Relaxed structures: Hf5Se7Te3

In Hf5Se7Te3, one Hf atom in 15 (site 5 of 5) was replaced by V, Nb or Sn. All runs used one cell of 45 atoms, in which the atoms and the lattice relaxed.

Hf5Se7Te3 (P3m1), relaxed in rVV10:
{"group": "P3m1", "cell": {"a": 3.846, "c": 32.023}, "sites": [["Hf", "1c", "2/3", "1/3", 0.0046], ["Hf", "1c", "2/3", "1/3", 0.1952], ["Hf", "1c", "2/3", "1/3", 0.4023], ["Hf", "1c", "2/3", "1/3", 0.5944], ["Hf", "1c", "2/3", "1/3", 0.7995], ["Se", "1a", 0, 0, 0.0535], ["Se", "1a", 0, 0, 0.4512], ["Se", "1a", 0, 0, 0.6435], ["Se", "1b", "1/3", "2/3", 0.1479], ["Se", "1b", "1/3", "2/3", 0.3533], ["Se", "1b", "1/3", "2/3", 0.5456], ["Se", "1b", "1/3", "2/3", 0.9556], ["Te", "1a", 0, 0, 0.2543], ["Te", "1a", 0, 0, 0.8574], ["Te", "1b", "1/3", "2/3", 0.7417]]}

V substituting for Hf (site 5 of 5) in Hf5Se7Te3 (P3m1), 1 in 15, spin-polarized, relaxed in rVV10:
{"group": "P31m", "cell": {"a": 6.625, "c": 32.033}, "sites": [["Hf", "1a", 0, 0, 0.2001], ["Hf", "1a", 0, 0, 0.4057], ["Hf", "1a", 0, 0, 0.5984], ["Hf", "1a", 0, 0, 0.9945], ["Hf", "2b", "1/3", "2/3", 0.2001], ["Hf", "2b", "1/3", "2/3", 0.4057], ["Hf", "2b", "1/3", "2/3", 0.5983], ["Hf", "2b", "1/3", "2/3", 0.8071], ["Hf", "2b", "1/3", "2/3", 0.9946], ["Se", "3c", 0, 0.3191, 0.8511], ["Se", "3c", 0, 0.3332, 0.044], ["Se", "3c", 0, 0.3333, 0.4548], ["Se", "3c", 0, 0.3336, 0.6475], ["Se", "3c", 0, 0.6665, 0.9456], ["Se", "3c", 0, 0.6667, 0.3563], ["Se", "3c", 0, 0.6668, 0.5491], ["Te", "3c", 0, 0.3333, 0.2583], ["Te", "3c", 0, 0.6667, 0.1419], ["Te", "3c", 0, 0.6734, 0.7472], ["V", "1a", 0, 0, 0.8026]]}

Nb substituting for Hf (site 5 of 5) in Hf5Se7Te3 (P3m1), 1 in 15, relaxed in rVV10:
{"group": "P31m", "cell": {"a": 6.625, "c": 32.054}, "sites": [["Hf", "1a", 0, 0, 0.2003], ["Hf", "1a", 0, 0, 0.4057], ["Hf", "1a", 0, 0, 0.5981], ["Hf", "1a", 0, 0, 0.9949], ["Hf", "2b", "1/3", "2/3", 0.2003], ["Hf", "2b", "1/3", "2/3", 0.4057], ["Hf", "2b", "1/3", "2/3", 0.5981], ["Hf", "2b", "1/3", "2/3", 0.8057], ["Hf", "2b", "1/3", "2/3", 0.9949], ["Nb", "1a", 0, 0, 0.8034], ["Se", "3c", 0, 0.327, 0.8524], ["Se", "3c", 0, 0.3332, 0.6474], ["Se", "3c", 0, 0.3333, 0.0442], ["Se", "3c", 0, 0.3333, 0.4547], ["Se", "3c", 0, 0.6666, 0.9458], ["Se", "3c", 0, 0.6666, 0.549], ["Se", "3c", 0, 0.6667, 0.3564], ["Te", "3c", 0, 0.3333, 0.2584], ["Te", "3c", 0, 0.6667, 0.1421], ["Te", "3c", 0, 0.6687, 0.7459]]}

Sn substituting for Hf (site 5 of 5) in Hf5Se7Te3 (P3m1), 1 in 15, relaxed in rVV10:
{"group": "P31m", "cell": {"a": 6.692, "c": 32.115}, "sites": [["Hf", "1a", 0, 0, 0.2008], ["Hf", "1a", 0, 0, 0.4046], ["Hf", "1a", 0, 0, 0.5955], ["Hf", "1a", 0, 0, 0.9969], ["Hf", "2b", "1/3", "2/3", 0.2008], ["Hf", "2b", "1/3", "2/3", 0.4046], ["Hf", "2b", "1/3", "2/3", 0.5957], ["Hf", "2b", "1/3", "2/3", 0.811], ["Hf", "2b", "1/3", "2/3", 0.9971], ["Se", "3c", 0, 0.3328, 0.6442], ["Se", "3c", 0, 0.3331, 0.0457], ["Se", "3c", 0, 0.3331, 0.8543], ["Se", "3c", 0, 0.3333, 0.453], ["Se", "3c", 0, 0.6662, 0.9487], ["Se", "3c", 0, 0.6664, 0.5471], ["Se", "3c", 0, 0.6667, 0.3559], ["Sn", "1a", 0, 0, 0.795], ["Te", "3c", 0, 0.3333, 0.2582], ["Te", "3c", 0, 0.6221, 0.7456], ["Te", "3c", 0, 0.6667, 0.1434]]}
